Relaxed structures: Mg5Bi

Films of Mg5Bi with (10-10) faces were cut to different thicknesses. Each has the bulk's composition, and bare surfaces. Indices refer to the conventional cell of the ordered crystal (R32). On the hexagonal axes of the simpler crystal in which Mg and Bi aren't told apart, (10-10) is of the type {11-20}. The in-plane lattice was held at the bulk's, and all atoms relaxed.

Mg5Bi (R32), relaxed in r2SCAN:
{"group": "R32", "cell": {"a": 5.566, "c": 16.003}, "sites": [["Bi", "3b", 0, 0, 0.5], ["Mg", "6c", 0, 0, 0.1697], ["Mg", "9d", 0, 0.6684, 0]]}

Mg5Bi (R32), relaxed in PBEsol:
{"group": "R32", "cell": {"a": 5.552, "c": 15.993}, "sites": [["Bi", "3b", 0, 0, 0.5], ["Mg", "6c", 0, 0, 0.1701], ["Mg", "9d", 0, 0.6688, 0]]}

The (10-10) surface of Mg5Bi (R32), 4.8 Å film, relaxed in r2SCAN:
18
Lattice="5.566 0 0 0 16.0022 0 0 0 16.2245" pbc="T T F"
Mg 4.224 15.274 5.773
Bi 2.97 12.628 5.912
Mg 4.522 10.171 6.554
Mg 3.45 2.17 6.669
Mg 2.733 7.826 7.236
Mg 1.549 15.795 7.153
Mg 4.407 5.276 7.518
Mg 5.532 13.151 7.54
Bi 0.674 2.667 8.112
Mg 1.778 10.668 8.112
Mg 4.407 0.058 8.706
Mg 5.532 8.186 8.684
Mg 2.733 13.51 8.989
Mg 1.549 5.542 9.072
Mg 3.45 3.164 9.556
Mg 4.522 11.166 9.67
Bi 2.97 8.708 10.312
Mg 4.224 6.062 10.452

The (10-10) surface of Mg5Bi (R32), 4.8 Å film, relaxed in PBEsol:
18
Lattice="5.5525 0 0 0 15.9929 0 0 0 16.2245" pbc="T T F"
Mg 4.299 15.281 5.806
Bi 2.87 12.695 6.056
Mg 4.491 10.223 6.523
Mg 3.452 2.154 6.683
Mg 2.7 7.832 7.035
Mg 1.607 15.724 7.243
Mg 4.426 5.283 7.462
Mg 5.485 13.156 7.652
Bi 0.689 2.665 8.112
Mg 1.728 10.662 8.112
Mg 5.485 8.168 8.573
Mg 4.426 0.047 8.763
Mg 1.607 5.6 8.982
Mg 2.7 13.492 9.189
Mg 3.452 3.177 9.542
Mg 4.491 11.101 9.701
Bi 2.87 8.629 10.168
Mg 4.299 6.043 10.419

The (10-10) surface of Mg5Bi (R32), 6.4 Å film, relaxed in r2SCAN:
24
Lattice="5.566 0 0 0 16.0022 0 0 0 17.8266" pbc="T T F"
Mg 3.236 3.305 6.283
Mg 4.169 11.184 6.414
Mg 4.841 5.84 6.673
Bi 2.634 13.79 6.777
Mg 3.06 8.4 7.176
Mg 4.273 0.473 7.271
Bi 0.482 2.968 7.342
Mg 1.399 10.922 7.588
Mg 2.119 5.613 8.139
Mg 5.381 13.585 8.088
Mg 0.298 8.082 8.412
Mg 1.504 0.169 8.455
Mg 3.081 2.587 9.415
Mg 4.287 10.5 9.371
Mg 4.902 5.055 9.688
Mg 2.598 13.085 9.739
Mg 4.182 15.748 10.239
Bi 3.265 7.7 10.484
Mg 1.49 10.195 10.556
Mg 0.277 2.268 10.65
Bi 5.417 12.881 11.05
Mg 2.058 4.828 11.154
Mg 1.386 15.487 11.413
Mg 0.453 7.363 11.544

The (10-10) surface of Mg5Bi (R32), 6.4 Å film, relaxed in PBEsol:
24
Lattice="5.5525 0 0 0 15.9929 0 0 0 17.8266" pbc="T T F"
Mg 3.222 3.28 6.276
Mg 4.183 11.17 6.411
Mg 4.848 5.832 6.67
Bi 2.607 13.767 6.79
Mg 3.062 8.388 7.11
Mg 4.239 0.455 7.198
Bi 0.478 2.98 7.468
Mg 1.41 10.913 7.628
Mg 2.122 5.603 8.105
Mg 5.353 13.57 8.078
Mg 1.473 0.167 8.446
Mg 0.319 8.095 8.406
Mg 3.095 2.567 9.421
Mg 4.249 10.494 9.381
Mg 4.898 5.059 9.722
Mg 2.576 13.085 9.749
Mg 4.186 15.741 10.198
Bi 3.254 7.682 10.358
Mg 1.462 10.207 10.629
Mg 0.285 2.274 10.716
Bi 5.383 12.887 11.036
Mg 2.072 4.83 11.157
Mg 1.407 15.485 11.415
Mg 0.446 7.382 11.551

The (10-10) surface of Mg5Bi (R32), 8.0 Å film, relaxed in r2SCAN:
30
Lattice="5.566 0 0 0 16.0022 0 0 0 19.4287" pbc="T T F"
Mg 2.908 2.634 6.421
Mg 2.744 8.004 6.502
Mg 4.452 5.349 6.605
Mg 4.505 0.039 6.698
Mg 4.517 10.529 6.701
Bi 2.973 13.237 6.923
Mg 5.546 7.94 7.943
Mg 1.803 5.404 8.024
Mg 1.822 0.028 8.108
Bi 0.142 2.752 8.057
Mg 1.741 10.56 8.123
Mg 0.139 13.357 8.181
Mg 2.884 2.753 9.531
Mg 4.66 0 9.714
Mg 4.62 5.416 9.667
Bi 2.804 8.001 9.714
Mg 4.62 10.586 9.761
Mg 2.884 13.25 9.897
Mg 0.139 2.646 11.248
Mg 1.741 5.442 11.306
Mg 1.822 15.974 11.321
Mg 1.803 10.598 11.405
Bi 0.142 13.25 11.371
Mg 5.546 8.062 11.486
Bi 2.973 2.765 12.506
Mg 4.517 5.473 12.728
Mg 4.505 15.963 12.731
Mg 4.452 10.654 12.824
Mg 2.744 7.998 12.927
Mg 2.908 13.368 13.007

The (10-10) surface of Mg5Bi (R32), 8.0 Å film, relaxed in PBEsol:
30
Lattice="5.5525 0 0 0 15.9929 0 0 0 19.4287" pbc="T T F"
Mg 2.884 2.648 6.406
Mg 2.737 8.008 6.488
Mg 4.47 5.37 6.583
Mg 4.498 0.036 6.686
Mg 4.512 10.526 6.702
Bi 2.952 13.233 6.941
Bi 0.125 2.752 8.047
Mg 1.808 5.404 8.006
Mg 5.544 7.942 7.955
Mg 1.808 0.028 8.104
Mg 1.739 10.56 8.14
Mg 0.129 13.357 8.198
Mg 2.869 2.743 9.516
Mg 4.63 0 9.714
Mg 4.614 5.403 9.658
Bi 2.827 7.996 9.714
Mg 4.614 10.59 9.77
Mg 2.869 13.25 9.913
Mg 0.129 2.636 11.23
Mg 1.739 5.432 11.289
Mg 1.808 15.965 11.324
Mg 1.808 10.589 11.422
Bi 0.125 13.241 11.382
Mg 5.544 8.051 11.473
Bi 2.952 2.76 12.488
Mg 4.512 5.467 12.727
Mg 4.498 15.957 12.743
Mg 4.47 10.623 12.845
Mg 2.737 7.985 12.94
Mg 2.884 13.345 13.022

The (10-10) surface of Mg5Bi (R32), 9.6 Å film, relaxed in r2SCAN:
36
Lattice="5.566 0 0 0 16.0022 0 0 0 21.0307" pbc="T T F"
Mg 2.902 2.74 6.463
Mg 4.476 0.115 6.586
Bi 2.887 13.314 6.632
Mg 2.799 8.037 6.747
Mg 4.485 10.643 6.739
Mg 4.516 5.367 6.751
Mg 0.07 13.429 7.865
Mg 1.794 0.085 7.959
Mg 0.026 7.987 8.044
Mg 1.73 10.672 8.062
Mg 1.847 5.444 8.165
Bi 0.137 2.847 8.254
Mg 4.642 0.039 9.646
Mg 2.832 13.301 9.629
Mg 2.879 2.731 9.665
Mg 4.62 10.615 9.762
Mg 4.647 5.392 9.889
Bi 2.804 8.04 10.002
Bi 0.021 13.296 11.028
Mg 1.864 15.944 11.141
Mg 1.837 10.721 11.269
Mg 0.096 2.604 11.366
Mg 1.859 5.295 11.385
Mg 0.049 8.035 11.402
Bi 2.92 2.487 12.777
Mg 4.63 15.893 12.866
Mg 4.513 10.664 12.969
Mg 2.809 13.35 12.987
Mg 4.577 5.249 13.071
Mg 2.853 7.907 13.166
Mg 1.702 10.694 14.291
Mg 0.016 13.3 14.284
Mg 1.733 15.969 14.28
Mg 1.693 5.219 14.444
Bi 0.104 8.022 14.399
Mg 0.119 2.594 14.568

The (10-10) surface of Mg5Bi (R32), 9.6 Å film, relaxed in PBEsol:
36
Lattice="5.5525 0 0 0 15.9929 0 0 0 21.0307" pbc="T T F"
Mg 2.871 2.736 6.464
Mg 4.485 0.117 6.593
Mg 4.516 5.361 6.739
Mg 2.789 8.036 6.705
Mg 4.488 10.638 6.723
Bi 2.864 13.308 6.681
Mg 0.062 13.42 7.898
Mg 1.793 0.075 7.972
Mg 0.027 7.984 8.041
Mg 1.733 10.669 8.073
Mg 1.84 5.435 8.153
Bi 0.121 2.83 8.265
Mg 4.622 0.038 9.661
Mg 2.862 2.724 9.664
Mg 2.829 13.297 9.669
Mg 4.625 10.619 9.753
Mg 4.632 5.382 9.883
Bi 2.813 8.041 9.966
Bi 0.037 13.283 11.065
Mg 1.856 15.942 11.147
Mg 1.848 10.705 11.278
Mg 0.085 2.607 11.366
Mg 1.846 5.293 11.37
Mg 0.053 8.027 11.361
Bi 2.897 2.501 12.766
Mg 4.616 15.889 12.878
Mg 4.509 10.655 12.958
Mg 2.803 13.34 12.989
Mg 4.569 5.256 13.059
Mg 2.838 7.904 13.133
Mg 1.712 10.686 14.308
Mg 0.013 13.288 14.326
Mg 1.74 15.963 14.292
Mg 1.709 5.214 14.438
Bi 0.088 8.016 14.35
Mg 0.095 2.595 14.566
